Relaxed structures: SrAgSF

A uniaxial stress strained SrAgSF along [001]. Positive strain is tensile. Indices refer to the conventional cell of the ordered crystal (P4/nmm). The atoms and the rest of the lattice relaxed, so that the only stress is the imposed one.

SrAgSF (P4/nmm), relaxed in PBEsol (VASP):
{"group": "P4/nmm", "origin": 2, "cell": {"a": 4.04, "c": 8.914}, "sites": [["Ag", "2b", 0.25, 0.75, 0.5], ["F", "2a", 0.25, 0.75, 0], ["S", "2c", 0.25, 0.25, 0.3086], ["Sr", "2c", 0.25, 0.25, 0.8416]]}

SrAgSF (P4/nmm), relaxed in PBEsol+D3(BJ) (SIESTA):
{"group": "P4/nmm", "origin": 2, "cell": {"a": 4.003, "c": 8.714}, "sites": [["Ag", "2b", 0.25, 0.75, 0.5], ["F", "2a", 0.25, 0.75, 0], ["S", "2c", 0.25, 0.25, 0.3033], ["Sr", "2c", 0.25, 0.25, 0.8407]]}

SrAgSF (P4/nmm), -1.2% uniaxial strain along [001], relaxed in PBEsol (VASP):
{"group": "P4/nmm", "origin": 2, "cell": {"a": 4.055, "c": 8.807}, "sites": [["Ag", "2b", 0.25, 0.75, 0.5], ["F", "2a", 0.25, 0.75, 0], ["S", "2c", 0.25, 0.25, 0.3081], ["Sr", "2c", 0.25, 0.25, 0.8414]]}

SrAgSF (P4/nmm), -1.2% uniaxial strain along [001], relaxed in PBEsol+D3(BJ) (SIESTA):
{"group": "P4/nmm", "origin": 2, "cell": {"a": 4.018, "c": 8.61}, "sites": [["Ag", "2b", 0.25, 0.75, 0.5], ["F", "2a", 0.25, 0.75, 0], ["S", "2c", 0.25, 0.25, 0.3028], ["Sr", "2c", 0.25, 0.25, 0.8405]]}

SrAgSF (P4/nmm), -2.4% uniaxial strain along [001], relaxed in PBEsol (VASP):
{"group": "P4/nmm", "origin": 2, "cell": {"a": 4.07, "c": 8.7}, "sites": [["Ag", "2b", 0.25, 0.75, 0.5], ["F", "2a", 0.25, 0.75, 0], ["S", "2c", 0.25, 0.25, 0.3077], ["Sr", "2c", 0.25, 0.25, 0.8412]]}

SrAgSF (P4/nmm), -2.4% uniaxial strain along [001], relaxed in PBEsol+D3(BJ) (SIESTA):
{"group": "P4/nmm", "origin": 2, "cell": {"a": 4.035, "c": 8.505}, "sites": [["Ag", "2b", 0.25, 0.75, 0.5], ["F", "2a", 0.25, 0.75, 0], ["S", "2c", 0.25, 0.25, 0.3023], ["Sr", "2c", 0.25, 0.25, 0.8403]]}

SrAgSF (P4/nmm), -3.6% uniaxial strain along [001], relaxed in PBEsol (VASP):
{"group": "P4/nmm", "origin": 2, "cell": {"a": 4.087, "c": 8.593}, "sites": [["Ag", "2b", 0.25, 0.75, 0.5], ["F", "2a", 0.25, 0.75, 0], ["S", "2c", 0.25, 0.25, 0.3072], ["Sr", "2c", 0.25, 0.25, 0.8411]]}

SrAgSF (P4/nmm), -3.6% uniaxial strain along [001], relaxed in PBEsol+D3(BJ) (SIESTA):
{"group": "P4/nmm", "origin": 2, "cell": {"a": 4.05, "c": 8.401}, "sites": [["Ag", "2b", 0.25, 0.75, 0.5], ["F", "2a", 0.25, 0.75, 0], ["S", "2c", 0.25, 0.25, 0.3017], ["Sr", "2c", 0.25, 0.25, 0.8403]]}

SrAgSF (P4/nmm), -3.6% uniaxial strain along [001], other dimensions held, relaxed in PBEsol (VASP):
{"group": "P4/nmm", "origin": 2, "cell": {"a": 4.04, "c": 8.593}, "sites": [["Ag", "2b", 0.25, 0.75, 0.5], ["F", "2a", 0.25, 0.75, 0], ["S", "2c", 0.25, 0.25, 0.3058], ["Sr", "2c", 0.25, 0.25, 0.8401]]}

SrAgSF (P4/nmm), -3.6% uniaxial strain along [001], other dimensions held, relaxed in PBEsol+D3(BJ) (SIESTA):
{"group": "P4/nmm", "origin": 2, "cell": {"a": 4.003, "c": 8.401}, "sites": [["Ag", "2b", 0.25, 0.75, 0.5], ["F", "2a", 0.25, 0.75, 0], ["S", "2c", 0.25, 0.25, 0.3004], ["Sr", "2c", 0.25, 0.25, 0.8393]]}
